Relaxed structures: ScCoBN

In ScCoBN, one Sc atom in 8 was replaced by In or Bi. All runs used one cell of 32 atoms, in which the atoms and the lattice relaxed.

ScCoBN (P4/nmm), relaxed in r2SCAN+SOC (our DFT code):
{"group": "P4/nmm", "origin": 2, "cell": {"a": 3.304, "c": 7.268}, "sites": [["B", "2c", 0.25, 0.25, 0.8407], ["Co", "2a", 0.25, 0.75, 0], ["N", "2c", 0.25, 0.25, 0.6365], ["Sc", "2c", 0.25, 0.25, 0.3418]]}

ScCoBN (P4/nmm), relaxed in mBEEF (VASP):
{"group": "P4/nmm", "origin": 2, "cell": {"a": 3.31, "c": 7.248}, "sites": [["B", "2c", 0.25, 0.25, 0.8431], ["Co", "2a", 0.25, 0.75, 0], ["N", "2c", 0.25, 0.25, 0.6388], ["Sc", "2c", 0.25, 0.25, 0.3381]]}

ScCoBN (P4/nmm), relaxed in HISS (our DFT code):
{"group": "P4/nmm", "origin": 2, "cell": {"a": 3.297, "c": 7.145}, "sites": [["B", "2c", 0.25, 0.25, 0.8472], ["Co", "2a", 0.25, 0.75, 0], ["N", "2c", 0.25, 0.25, 0.6387], ["Sc", "2c", 0.25, 0.25, 0.3403]]}

ScCoBN (P4/nmm), relaxed in HSE06 (our DFT code):
{"group": "P4/nmm", "origin": 2, "cell": {"a": 3.306, "c": 7.184}, "sites": [["B", "2c", 0.25, 0.25, 0.8451], ["Co", "2a", 0.25, 0.75, 0], ["N", "2c", 0.25, 0.25, 0.6377], ["Sc", "2c", 0.25, 0.25, 0.3412]]}

In substituting for Sc in ScCoBN (P4/nmm), 1 in 8, relaxed in r2SCAN (our DFT code):
{"group": "I4mm", "cell": {"a": 6.661, "c": 14.444}, "sites": [["B", "2a", 0, 0, 0.4181], ["B", "2a", 0, 0, 0.9229], ["B", "4b", 0, 0.5, 0.4216], ["B", "8c", 0.2439, 0.2439, 0.5792], ["Co", "8d", 0, 0.2485, 0.4987], ["Co", "8d", 0, 0.2511, 0.0024], ["In", "2a", 0, 0, 0.1572], ["N", "2a", 0, 0, 0.3147], ["N", "2a", 0, 0, 0.8208], ["N", "4b", 0, 0.5, 0.3191], ["N", "8c", 0.2416, 0.2416, 0.6822], ["Sc", "2a", 0, 0, 0.6732], ["Sc", "4b", 0, 0.5, 0.1712], ["Sc", "8c", 0.2499, 0.2499, 0.3298]]}

In substituting for Sc in ScCoBN (P4/nmm), 1 in 8, relaxed in PBEsol (our DFT code):
{"group": "I4mm", "cell": {"a": 6.635, "c": 14.373}, "sites": [["B", "2a", 0, 0, 0.4174], ["B", "2a", 0, 0, 0.9228], ["B", "4b", 0, 0.5, 0.4212], ["B", "8c", 0.2436, 0.2436, 0.5797], ["Co", "8d", 0, 0.2484, 0.4986], ["Co", "8d", 0, 0.2514, 0.0026], ["In", "2a", 0, 0, 0.1573], ["N", "2a", 0, 0, 0.3139], ["N", "2a", 0, 0, 0.8205], ["N", "4b", 0, 0.5, 0.3185], ["N", "8c", 0.2409, 0.2409, 0.6827], ["Sc", "2a", 0, 0, 0.6734], ["Sc", "4b", 0, 0.5, 0.1716], ["Sc", "8c", 0.2498, 0.2498, 0.8295]]}

In substituting for Sc in ScCoBN (P4/nmm), 1 in 8, relaxed in r2SCAN+SOC (our DFT code):
{"group": "I4mm", "cell": {"a": 6.661, "c": 14.445}, "sites": [["B", "2a", 0, 0, 0.4181], ["B", "2a", 0, 0, 0.9228], ["B", "4b", 0, 0.5, 0.4216], ["B", "8c", 0.2439, 0.2439, 0.5793], ["Co", "8d", 0, 0.2485, 0.4987], ["Co", "8d", 0, 0.2511, 0.0024], ["In", "2a", 0, 0, 0.1572], ["N", "2a", 0, 0, 0.3146], ["N", "2a", 0, 0, 0.8208], ["N", "4b", 0, 0.5, 0.319], ["N", "8c", 0.2416, 0.2416, 0.6822], ["Sc", "2a", 0, 0, 0.6732], ["Sc", "4b", 0, 0.5, 0.1713], ["Sc", "8c", 0.2499, 0.2499, 0.3298]]}

In substituting for Sc in ScCoBN (P4/nmm), 1 in 8, relaxed in mBEEF (VASP):
{"group": "I4mm", "cell": {"a": 6.669, "c": 14.404}, "sites": [["B", "2a", 0, 0, 0.4193], ["B", "2a", 0, 0, 0.9237], ["B", "4b", 0, 0.5, 0.4227], ["B", "8c", 0.2442, 0.2442, 0.5782], ["Co", "8d", 0, 0.2485, 0.4988], ["Co", "8d", 0, 0.251, 0.0022], ["In", "2a", 0, 0, 0.1563], ["N", "2a", 0, 0, 0.3158], ["N", "2a", 0, 0, 0.8216], ["N", "4b", 0, 0.5, 0.3201], ["N", "8c", 0.2418, 0.2418, 0.6811], ["Sc", "2a", 0, 0, 0.6712], ["Sc", "4b", 0, 0.5, 0.1694], ["Sc", "8c", 0.2499, 0.2499, 0.3315]]}

In substituting for Sc in ScCoBN (P4/nmm), 1 in 8, relaxed in HISS (our DFT code):
{"group": "I4mm", "cell": {"a": 6.646, "c": 14.183}, "sites": [["B", "2a", 0, 0, 0.4213], ["B", "2a", 0, 0, 0.9255], ["B", "4b", 0, 0.5, 0.425], ["B", "8c", 0.244, 0.244, 0.5763], ["Co", "8d", 0, 0.2484, 0.4988], ["Co", "8d", 0, 0.2505, 0.0026], ["In", "2a", 0, 0, 0.1565], ["N", "2a", 0, 0, 0.3157], ["N", "2a", 0, 0, 0.8218], ["N", "4b", 0, 0.5, 0.3203], ["N", "8c", 0.2412, 0.2412, 0.681], ["Sc", "2a", 0, 0, 0.6726], ["Sc", "4b", 0, 0.5, 0.1703], ["Sc", "8c", 0.2498, 0.2498, 0.3301]]}

In substituting for Sc in ScCoBN (P4/nmm), 1 in 8, relaxed in HSE06 (our DFT code):
{"group": "I4mm", "cell": {"a": 6.668, "c": 14.264}, "sites": [["B", "2a", 0, 0, 0.4202], ["B", "2a", 0, 0, 0.9249], ["B", "4b", 0, 0.5, 0.4239], ["B", "8c", 0.2437, 0.2437, 0.5772], ["Co", "8d", 0, 0.2484, 0.4987], ["Co", "8d", 0, 0.2509, 0.0027], ["In", "2a", 0, 0, 0.1564], ["N", "2a", 0, 0, 0.3151], ["N", "2a", 0, 0, 0.8215], ["N", "4b", 0, 0.5, 0.3197], ["N", "8c", 0.2408, 0.2408, 0.6816], ["Sc", "2a", 0, 0, 0.673], ["Sc", "4b", 0, 0.5, 0.1708], ["Sc", "8c", 0.2498, 0.2498, 0.3298]]}

Bi substituting for Sc in ScCoBN (P4/nmm), 1 in 8, relaxed in r2SCAN (our DFT code):
{"group": "I4mm", "cell": {"a": 6.696, "c": 14.629}, "sites": [["B", "2a", 0, 0, 0.4258], ["B", "2a", 0, 0, 0.9221], ["B", "4b", 0, 0.5, 0.4206], ["B", "8c", 0.2416, 0.2416, 0.5786], ["Bi", "2a", 0, 0, 0.1529], ["Co", "8d", 0, 0.2503, 0.4997], ["Co", "8d", 0, 0.2525, 0.0003], ["N", "2a", 0, 0, 0.3263], ["N", "2a", 0, 0, 0.821], ["N", "4b", 0, 0.5, 0.3188], ["N", "8c", 0.2368, 0.2368, 0.6812], ["Sc", "2a", 0, 0, 0.6732], ["Sc", "4b", 0, 0.5, 0.1713], ["Sc", "8c", 0.2498, 0.2498, 0.3296]]}

Bi substituting for Sc in ScCoBN (P4/nmm), 1 in 8, relaxed in PBEsol (our DFT code):
{"group": "I4mm", "cell": {"a": 6.665, "c": 14.553}, "sites": [["B", "2a", 0, 0, 0.4252], ["B", "2a", 0, 0, 0.9217], ["B", "4b", 0, 0.5, 0.4201], ["B", "8c", 0.242, 0.242, 0.5789], ["Bi", "2a", 0, 0, 0.1558], ["Co", "8d", 0, 0.2504, 0.4996], ["Co", "8d", 0, 0.2523, 0.0002], ["N", "2a", 0, 0, 0.3253], ["N", "2a", 0, 0, 0.8201], ["N", "4b", 0, 0.5, 0.3182], ["N", "8c", 0.2373, 0.2373, 0.6817], ["Sc", "2a", 0, 0, 0.6731], ["Sc", "4b", 0, 0.5, 0.1715], ["Sc", "8c", 0.2496, 0.2496, 0.8294]]}

Bi substituting for Sc in ScCoBN (P4/nmm), 1 in 8, relaxed in r2SCAN+SOC (our DFT code):
{"group": "I4mm", "cell": {"a": 6.704, "c": 14.624}, "sites": [["B", "2a", 0, 0, 0.4258], ["B", "2a", 0, 0, 0.9224], ["B", "4b", 0, 0.5, 0.4206], ["B", "8c", 0.2407, 0.2407, 0.579], ["Bi", "2a", 0, 0, 0.1487], ["Co", "8d", 0, 0.2501, 0.4997], ["Co", "8d", 0, 0.2531, 0.0006], ["N", "2a", 0, 0, 0.3265], ["N", "2a", 0, 0, 0.8215], ["N", "4b", 0, 0.5, 0.3188], ["N", "8c", 0.2353, 0.2353, 0.6813], ["Sc", "2a", 0, 0, 0.6738], ["Sc", "4b", 0, 0.5, 0.1715], ["Sc", "8c", 0.2492, 0.2492, 0.3291]]}

Bi substituting for Sc in ScCoBN (P4/nmm), 1 in 8, relaxed in mBEEF (VASP):
{"group": "I4mm", "cell": {"a": 6.703, "c": 14.589}, "sites": [["B", "2a", 0, 0, 0.427], ["B", "2a", 0, 0, 0.9232], ["B", "4b", 0, 0.5, 0.4217], ["B", "8c", 0.2421, 0.2421, 0.5778], ["Bi", "2a", 0, 0, 0.15], ["Co", "8d", 0, 0.2503, 0.4998], ["Co", "8d", 0, 0.2527, 0.0004], ["N", "2a", 0, 0, 0.3274], ["N", "2a", 0, 0, 0.8221], ["N", "4b", 0, 0.5, 0.3199], ["N", "8c", 0.2367, 0.2367, 0.6801], ["Sc", "2a", 0, 0, 0.6712], ["Sc", "4b", 0, 0.5, 0.1695], ["Sc", "8c", 0.2494, 0.2494, 0.3311]]}

Bi substituting for Sc in ScCoBN (P4/nmm), 1 in 8, relaxed in HISS (our DFT code):
{"group": "I4mm", "cell": {"a": 6.684, "c": 14.371}, "sites": [["B", "2a", 0, 0, 0.4303], ["B", "2a", 0, 0, 0.9253], ["B", "4b", 0, 0.5, 0.4238], ["B", "8c", 0.242, 0.242, 0.5757], ["Bi", "2a", 0, 0, 0.1484], ["Co", "8d", 0, 0.2508, 0.4999], ["Co", "8d", 0, 0.2526, 0.0005], ["N", "2a", 0, 0, 0.3295], ["N", "2a", 0, 0, 0.8226], ["N", "4b", 0, 0.5, 0.3198], ["N", "8c", 0.2363, 0.2363, 0.68], ["Sc", "2a", 0, 0, 0.6722], ["Sc", "4b", 0, 0.5, 0.1709], ["Sc", "8c", 0.2492, 0.2492, 0.3295]]}

Bi substituting for Sc in ScCoBN (P4/nmm), 1 in 8, relaxed in HSE06 (our DFT code):
{"group": "I4mm", "cell": {"a": 6.7, "c": 14.456}, "sites": [["B", "2a", 0, 0, 0.4289], ["B", "2a", 0, 0, 0.9242], ["B", "4b", 0, 0.5, 0.4228], ["B", "8c", 0.2421, 0.2421, 0.5766], ["Bi", "2a", 0, 0, 0.1509], ["Co", "8d", 0, 0.2506, 0.4999], ["Co", "8d", 0, 0.2525, 0.0003], ["N", "2a", 0, 0, 0.3282], ["N", "2a", 0, 0, 0.8217], ["N", "4b", 0, 0.5, 0.3193], ["N", "8c", 0.2367, 0.2367, 0.6806], ["Sc", "2a", 0, 0, 0.6726], ["Sc", "4b", 0, 0.5, 0.171], ["Sc", "8c", 0.2495, 0.2495, 0.3294]]}
